Relaxed structures: YGaO3

In YGaO3, one Ga atom in 6 was replaced by P, Mn or Cu. All runs used one cell of 30 atoms, in which the atoms and the lattice relaxed.

YGaO3 (P63cm), relaxed in optPBE-vdW (VASP):
{"group": "P6_3cm", "cell": {"a": 6.118, "c": 11.762}, "sites": [["Ga", "6c", 0, 0.3342, 0.2741], ["O", "2a", 0, 0, 0.2967], ["O", "4b", "1/3", "2/3", 0.255], ["O", "6c", 0, 0.3069, 0.1112], ["O", "6c", 0, 0.3595, 0.4359], ["Y", "2a", 0, 0, 0.0001], ["Y", "4b", "1/3", "2/3", 0.0407]]}

P substituting for Ga in YGaO3 (P63cm), 1 in 6, relaxed in HSE06 (our DFT code):
30
Lattice="6.5257 0 -0.0143 -3.2629 5.6684 0.0071 -0.0232 0 10.8437" pbc="T T T"
Y 0.087 0 0.137
Y 3.263 1.851 0.311
Y 0 3.817 0.319
O 2.177 0 0.514
O -0.932 1.892 1.304
O 2.331 3.777 1.297
O 3.311 1.275 2.754
O 0.049 4.393 2.762
Ga 5.191 1.588 3.028
Ga 1.929 4.08 3.035
P 2.35 0 3.082
O 5.936 0 3.538
O 2.386 0 4.737
O -1.273 2.295 4.713
O 1.989 3.374 4.706
Y 0.012 0 5.66
Y 3.268 1.929 5.838
Y 0.005 3.739 5.845
O 4.585 0 6.561
O 0.917 1.831 6.617
O 4.18 3.837 6.61
O 3.109 1.58 8.147
O -0.154 4.089 8.154
Ga 4.1 0 8.361
Ga 1.255 1.619 8.422
Ga -2.007 4.049 8.429
O 0.364 0 8.655
O 4.506 0 10.123
O 1.102 2.206 10.122
O 4.365 3.463 10.115

P substituting for Ga in YGaO3 (P63cm), 1 in 6, relaxed in PBEsol (our DFT code) (doubtful: it relaxed to a cell whose proportions differ from the given one's by over 8%):
30
Lattice="6.2393 0 0.0098 -3.1196 5.3308 -0.0049 0.0191 0 11.3935" pbc="T T T"
Y 0.053 0 0.042
Y 3.11 1.736 0.414
Y -0.01 3.595 0.409
O 1.972 0 0.962
O -0.942 1.752 1.334
O 2.178 3.579 1.339
O 3.13 1.348 2.92
O 0.01 3.983 2.915
Ga 5.013 1.617 3.168
Ga 1.893 3.713 3.163
P 2.212 0 3.257
O 5.718 0 3.61
O 2.375 0 4.947
O -1.109 2.091 4.956
O 2.011 3.24 4.96
Y 0.025 0 5.72
Y 3.181 1.796 6.192
Y 0.062 3.534 6.187
O 4.4 0 6.926
O 1.009 1.625 6.939
O -2.111 3.705 6.934
O 3.156 1.749 8.584
O 0.036 3.582 8.58
Ga 4.217 0 8.816
Ga 1.079 1.756 8.811
Ga -2.041 3.574 8.806
O 0.063 0 9.053
O 1.117 1.947 10.646
O 4.141 0 10.67
O 4.236 3.384 10.651

P substituting for Ga in YGaO3 (P63cm), 1 in 6, relaxed in r2SCAN (our DFT code):
30
Lattice="6.513 0 -0.0136 -3.2565 5.656 0.0068 -0.022 0 10.8799" pbc="T T T"
Y 0.085 0 0.14
Y 3.261 1.847 0.31
Y 0.004 3.809 0.317
O 2.172 0 0.543
O -0.936 1.891 1.303
O 2.32 3.765 1.296
O 3.296 1.284 2.768
O 0.039 4.372 2.775
Ga 5.178 1.598 3.032
Ga 1.922 4.058 3.039
P 2.336 0 3.094
O 5.912 0 3.529
O -1.256 2.281 4.729
O 2.001 3.375 4.722
O 2.375 0 4.758
Y 0.014 0 5.653
Y 3.267 1.919 5.864
Y 0.01 3.737 5.871
O 4.575 0 6.583
O 0.928 1.826 6.638
O 4.184 3.83 6.631
O 3.115 1.586 8.189
O -0.141 4.07 8.195
Ga 4.113 0 8.392
Ga 1.25 1.619 8.447
Ga -2.006 4.037 8.454
O 0.345 0 8.674
O 4.355 3.468 10.148
O 4.492 0 10.163
O 1.098 2.188 10.155

P substituting for Ga in YGaO3 (P63cm), 1 in 6, relaxed in optPBE-vdW (VASP):
30
Lattice="6.4986 0 0.0058 -3.2493 5.6076 -0.0029 0.011 0 11.2" pbc="T T T"
Y 0.063 0 0.095
Y 3.239 1.828 0.367
Y -0.011 3.78 0.364
O 2.108 0 0.701
O -0.943 1.864 1.325
O 2.306 3.744 1.328
O 3.292 1.314 2.855
O 0.043 4.294 2.852
Ga 5.2 1.618 3.13
Ga 1.951 3.989 3.127
P 2.335 0 3.204
O 5.96 0 3.62
O 2.429 0 4.9
O -1.212 2.243 4.872
O 2.038 3.365 4.875
Y 0.029 0 5.753
Y 3.287 1.896 6.059
Y 0.037 3.712 6.056
O 4.597 0 6.792
O 0.966 1.782 6.825
O 4.215 3.826 6.828
O 3.157 1.63 8.411
O -0.092 3.978 8.408
Ga 4.167 0 8.652
Ga 1.244 1.653 8.688
Ga -2.006 3.955 8.685
O 0.3 0 8.952
O 4.43 0 10.486
O 1.132 2.156 10.46
O 4.381 3.452 10.463

P substituting for Ga in YGaO3 (P63cm), 1 in 6, relaxed in r2SCAN+rVV10 (our DFT code):
30
Lattice="6.4531 0 -0.0094 -3.2266 5.5961 0.0047 -0.0147 0 10.9333" pbc="T T T"
Y 0.08 0 0.134
Y 3.233 1.827 0.319
Y 0.007 3.769 0.324
O 2.141 0 0.62
O -0.936 1.873 1.302
O 2.29 3.723 1.297
O 3.255 1.293 2.788
O 0.029 4.303 2.792
Ga 5.134 1.603 3.043
Ga 1.908 3.993 3.048
P 2.303 0 3.109
O 5.859 0 3.521
O 2.005 3.352 4.748
O 2.361 0 4.779
O -1.222 2.244 4.753
Y 0.018 0 5.637
Y 3.246 1.891 5.903
Y 0.02 3.705 5.908
O 4.538 0 6.618
O 0.941 1.797 6.668
O 4.167 3.799 6.663
O 3.108 1.59 8.239
O -0.119 4.006 8.244
Ga 4.113 0 8.438
Ga 1.233 1.615 8.483
Ga -1.993 3.982 8.487
O 0.303 0 8.711
O 4.43 0 10.225
O 1.095 2.141 10.206
O 4.322 3.455 10.201

Mn substituting for Ga in YGaO3 (P63cm), 1 in 6, spin-polarized, relaxed in HSE06 (our DFT code):
30
Lattice="6.0612 0 -0.0014 -3.0306 5.2509 0.0007 -0.0028 0 11.5648" pbc="T T T"
Y 6.056 0 -0.001
Y 3.037 1.756 0.471
Y 0.006 3.494 0.472
O 1.871 0 1.311
O 5.13 1.612 1.279
O 2.099 3.639 1.28
O 3.051 1.787 2.96
O 0.02 3.464 2.96
Mn 2.022 0 3.164
Ga -1.014 1.755 3.168
Ga 2.017 3.496 3.168
O 6.017 0 3.421
O 2.167 0 5.014
O -1.088 1.885 5.045
O 1.942 3.366 5.044
Y 6.052 0 5.778
Y 3.03 1.757 6.247
Y 0 3.494 6.247
O 4.184 0 7.069
O 0.933 1.614 7.072
O -2.097 3.637 7.073
O 3.03 1.754 8.748
O 0 3.497 8.749
Ga 4.031 0 8.949
Ga 1.012 1.754 8.951
Ga -2.018 3.496 8.952
O 6.055 0 9.196
O 3.883 0 10.818
O 1.088 1.876 10.821
O -1.943 3.375 10.822

Mn substituting for Ga in YGaO3 (P63cm), 1 in 6, spin-polarized, relaxed in PBEsol (our DFT code):
30
Lattice="6.0443 0 0.002 -3.0222 5.2364 -0.001 0.0037 0 11.5608" pbc="T T T"
Y 3.024 1.749 0.488
Y 0.002 3.487 0.487
O 1.85 0 1.31
O 5.118 1.6 1.28
O 2.096 3.636 1.279
O 3.037 1.771 2.947
O 0.015 3.465 2.946
Mn 2.017 0 3.164
Ga 5.035 1.749 3.171
Ga 2.012 3.487 3.17
O 6.015 0 3.43
O 2.178 0 5.014
O -1.083 1.886 5.046
O 1.939 3.351 5.047
Y 6.045 0 5.768
Y 3.028 1.75 6.253
Y 0.005 3.486 6.252
O 4.19 0 7.062
O 0.932 1.602 7.064
O -2.091 3.634 7.063
O 3.027 1.748 8.73
O 0.005 3.488 8.729
Ga 4.025 0 8.95
Ga -2.008 3.487 8.95
Ga 1.014 1.75 8.951
O 6.044 0 9.206
O 3.868 0 10.825
O 1.092 1.879 10.826
O -1.93 3.357 10.825
Y 6.042 0 11.557

Mn substituting for Ga in YGaO3 (P63cm), 1 in 6, spin-polarized, relaxed in r2SCAN (our DFT code):
30
Lattice="6.0635 0 -0.0007 -3.0318 5.253 0.0003 -0.0014 0 11.5944" pbc="T T T"
Y 3.037 1.757 0.477
Y 0.006 3.496 0.477
O 1.865 0 1.314
O 5.134 1.607 1.288
O 2.103 3.646 1.288
O 3.052 1.789 2.965
O 0.021 3.464 2.966
Mn 2.023 0 3.173
Ga -1.014 1.755 3.177
Ga 2.018 3.498 3.176
O 6.018 0 3.431
O 2.175 0 5.028
O -1.09 1.891 5.054
O 1.942 3.362 5.053
Y 6.056 0 5.789
Y 3.033 1.757 6.267
Y 0.001 3.496 6.268
O 4.194 0 7.092
O 0.932 1.609 7.095
O -2.1 3.644 7.095
O 3.033 1.754 8.768
O 0.001 3.499 8.768
Ga 4.034 0 8.973
Ga 1.014 1.755 8.975
Ga -2.018 3.498 8.975
O 6.059 0 9.221
O 3.88 0 10.842
O 1.091 1.882 10.845
O -1.94 3.371 10.845
Y 6.057 0 11.588

Mn substituting for Ga in YGaO3 (P63cm), 1 in 6, spin-polarized, relaxed in optPBE-vdW (VASP):
30
Lattice="6.1265 0 0.0016 -3.0632 5.3075 -0.0008 0.0029 0 11.7229" pbc="T T T"
Y 6.12 0 0.003
Y 3.066 1.773 0.489
Y 0.003 3.534 0.488
O 1.879 0 1.327
O 5.187 1.624 1.295
O 2.123 3.684 1.295
O 3.079 1.798 2.987
O 0.016 3.51 2.986
Mn 2.046 0 3.209
Ga 5.103 1.773 3.215
Ga 2.04 3.534 3.214
O 6.093 0 3.483
O 2.206 0 5.085
O -1.099 1.911 5.119
O 1.965 3.396 5.12
Y 6.125 0 5.855
Y 3.068 1.774 6.336
Y 0.005 3.533 6.335
O 4.243 0 7.159
O 0.945 1.625 7.161
O -2.118 3.683 7.161
O 0.004 3.535 8.85
O 3.068 1.772 8.85
Ga 4.079 0 9.075
Ga 1.028 1.773 9.076
Ga -2.036 3.534 9.076
O 6.125 0 9.341
O 3.92 0 10.977
O 1.107 1.904 10.979
O -1.956 3.404 10.978

Mn substituting for Ga in YGaO3 (P63cm), 1 in 6, spin-polarized, relaxed in r2SCAN+rVV10 (our DFT code):
30
Lattice="6.042 0 -0.0006 -3.021 5.2345 0.0003 -0.0012 0 11.5847" pbc="T T T"
Y 3.026 1.751 0.478
Y 0.005 3.484 0.478
O 1.853 0 1.314
O 5.118 1.598 1.288
O 2.097 3.636 1.288
O 3.041 1.782 2.963
O 0.02 3.453 2.963
Mn 2.016 0 3.17
Ga -1.01 1.749 3.174
Ga 2.011 3.486 3.174
O 5.998 0 3.428
O 2.172 0 5.023
O -1.088 1.887 5.049
O 1.933 3.347 5.048
Y 6.035 0 5.78
Y 3.022 1.751 6.263
Y 0.001 3.484 6.264
O 4.184 0 7.087
O 0.926 1.6 7.09
O -2.095 3.635 7.09
O 3.022 1.748 8.76
O 0.001 3.486 8.761
Ga 4.019 0 8.966
Ga 1.01 1.749 8.967
Ga -2.011 3.486 8.968
O 6.038 0 9.213
O 3.862 0 10.833
O 1.09 1.879 10.835
O -1.931 3.356 10.836
Y 6.036 0 11.575

Cu substituting for Ga in YGaO3 (P63cm), 1 in 6, relaxed in HSE06 (our DFT code):
30
Lattice="6.0716 0 0.0008 -3.0358 5.2646 -0.0004 0.0015 0 11.4892" pbc="T T T"
Y 6.06 0 0.02
Y 3.042 1.764 0.479
Y 0.006 3.501 0.479
O 1.89 0 1.346
O 5.133 1.621 1.266
O 2.097 3.644 1.266
O 3.049 1.805 2.94
O 0.013 3.46 2.94
Cu 2.063 0 3.139
Ga 5.047 1.747 3.151
Ga 2.011 3.518 3.15
O 5.975 0 3.4
O 2.184 0 4.937
O -1.087 1.893 5.021
O 1.949 3.371 5.021
Y 6.068 0 5.724
Y 3.045 1.767 6.194
Y 0.009 3.498 6.194
O 4.186 0 7.013
O 0.945 1.609 7.017
O -2.09 3.655 7.016
O 3.045 1.765 8.694
O 0.009 3.499 8.693
Ga 4.045 0 8.89
Ga 1.02 1.756 8.894
Ga -2.016 3.509 8.893
O 6.065 0 9.14
O 3.89 0 10.757
O 1.097 1.866 10.762
O -1.939 3.399 10.762

Cu substituting for Ga in YGaO3 (P63cm), 1 in 6, relaxed in PBEsol (our DFT code):
30
Lattice="6.0573 0 0.0014 -3.0287 5.2516 -0.0007 0.0025 0 11.4965" pbc="T T T"
Y 6.047 0 0.012
Y 3.032 1.756 0.493
Y 0.003 3.495 0.492
O 1.863 0 1.335
O 5.127 1.608 1.263
O 2.098 3.644 1.263
O 3.053 1.806 2.925
O 0.024 3.446 2.925
Cu 2.027 0 3.146
Ga 5.041 1.75 3.154
Ga 2.013 3.501 3.153
O 5.982 0 3.411
O 2.18 0 4.958
O -1.084 1.889 5.028
O 1.945 3.362 5.029
Y 6.058 0 5.728
Y 3.037 1.76 6.202
Y 0.009 3.492 6.202
O 4.185 0 7.014
O 0.939 1.603 7.018
O -2.09 3.649 7.017
O 3.037 1.759 8.683
O 0.008 3.493 8.683
Ga 4.033 0 8.898
Ga 1.018 1.753 8.902
Ga -2.011 3.498 8.901
O 6.051 0 9.154
O 3.872 0 10.771
O 1.098 1.872 10.775
O -1.931 3.38 10.774

Cu substituting for Ga in YGaO3 (P63cm), 1 in 6, relaxed in r2SCAN (our DFT code):
30
Lattice="6.0753 0 0.0007 -3.0376 5.2676 -0.0003 0.0012 0 11.5212" pbc="T T T"
Y 6.065 0 0.013
Y 3.043 1.763 0.485
Y 0.005 3.504 0.485
O 1.877 0 1.344
O 5.14 1.615 1.273
O 2.103 3.652 1.272
O 3.063 1.817 2.945
O 0.025 3.451 2.945
Cu 2.043 0 3.151
Ga 5.054 1.753 3.159
Ga 2.017 3.514 3.158
O 5.985 0 3.409
O 2.185 0 4.959
O -1.088 1.895 5.031
O 1.949 3.373 5.031
Y 6.072 0 5.741
Y 3.045 1.767 6.213
Y 0.008 3.501 6.212
O 4.193 0 7.038
O 0.943 1.608 7.042
O -2.095 3.659 7.041
O 3.046 1.765 8.716
O 0.008 3.502 8.715
Ga 4.045 0 8.916
Ga 1.02 1.758 8.919
Ga -2.018 3.509 8.919
O 6.068 0 9.164
O 3.885 0 10.783
O 1.099 1.874 10.787
O -1.938 3.394 10.787

Cu substituting for Ga in YGaO3 (P63cm), 1 in 6, relaxed in optPBE-vdW (VASP):
30
Lattice="6.1421 0 0.0007 -3.0711 5.3258 -0.0003 0.0011 0 11.6619" pbc="T T T"
Y 6.132 0 0.018
Y 3.076 1.783 0.492
Y 0.005 3.543 0.492
O 1.896 0 1.343
O 5.198 1.631 1.277
O 2.127 3.695 1.277
O 3.101 1.844 2.962
O 0.03 3.482 2.962
Cu 2.061 0 3.191
Ga 5.111 1.774 3.199
Ga 2.04 3.552 3.199
O 6.047 0 3.469
O 2.208 0 5.04
O -1.101 1.918 5.104
O 1.97 3.408 5.104
Y 6.139 0 5.818
Y 3.079 1.786 6.29
Y 0.008 3.54 6.289
O 4.239 0 7.114
O 0.952 1.625 7.119
O -2.119 3.701 7.118
O 3.079 1.785 8.807
O 0.008 3.541 8.806
Ga 4.089 0 9.026
Ga 1.031 1.777 9.03
Ga -2.04 3.549 9.029
O 6.134 0 9.292
O 3.925 0 10.925
O 1.113 1.896 10.93
O -1.958 3.429 10.93

Cu substituting for Ga in YGaO3 (P63cm), 1 in 6, relaxed in r2SCAN+rVV10 (our DFT code):
30
Lattice="6.053 0 0.0009 -3.0265 5.2482 -0.0005 0.0017 0 11.5123" pbc="T T T"
Y 6.043 0 0.009
Y 3.031 1.757 0.487
Y 0.005 3.492 0.487
O 1.862 0 1.346
O 5.124 1.605 1.273
O 2.098 3.643 1.273
O 3.052 1.808 2.943
O 0.025 3.44 2.942
Cu 2.03 0 3.149
Ga 5.037 1.748 3.156
Ga 2.011 3.5 3.156
O 5.971 0 3.406
O 2.181 0 4.954
O -1.085 1.891 5.026
O 1.941 3.358 5.026
Y 6.05 0 5.734
Y 3.034 1.76 6.209
Y 0.008 3.488 6.208
O 4.182 0 7.033
O 0.937 1.599 7.037
O -2.089 3.649 7.037
O 3.035 1.758 8.708
O 0.008 3.49 8.708
Ga 4.029 0 8.909
Ga 1.017 1.752 8.912
Ga -2.01 3.496 8.912
O 6.046 0 9.157
O 3.867 0 10.775
O 1.097 1.871 10.779
O -1.929 3.377 10.778
